Relaxed structures: Cu3Sn

In Cu3Sn, one Sn atom in 6 was replaced by Al or In. All runs used one cell of 24 atoms, in which the atoms and the lattice relaxed.

Al substituting for Sn in Cu3Sn (P63/mmc), 1 in 6, relaxed in PBE (VASP):
{"group": "R32", "cell": {"a": 9.596, "c": 12.927}, "sites": [["Al", "3b", 0, 0, 0.5], ["Cu", "9d", 0, 0.8079, 0], ["Cu", "9e", 0, 0.5172, 0.5], ["Cu", "18f", 0.0034, 0.8361, 0.3361], ["Cu", "18f", 0.0106, 0.5132, 0.1658], ["Sn", "6c", 0, 0, 0.1614], ["Sn", "9d", 0, 0.3305, 0]]}

In substituting for Sn in Cu3Sn (P63/mmc), 1 in 6, relaxed in PBE (VASP):
{"group": "R32", "cell": {"a": 9.694, "c": 12.941}, "sites": [["Cu", "9d", 0, 0.8234, 0], ["Cu", "9e", 0, 0.5119, 0.5], ["Cu", "18f", 0.0006, 0.8212, 0.6666], ["Cu", "18f", 0.0007, 0.5119, 0.1669], ["In", "3b", 0, 0, 0.5], ["Sn", "6c", 0, 0, 0.1679], ["Sn", "9d", 0, 0.3343, 0]]}
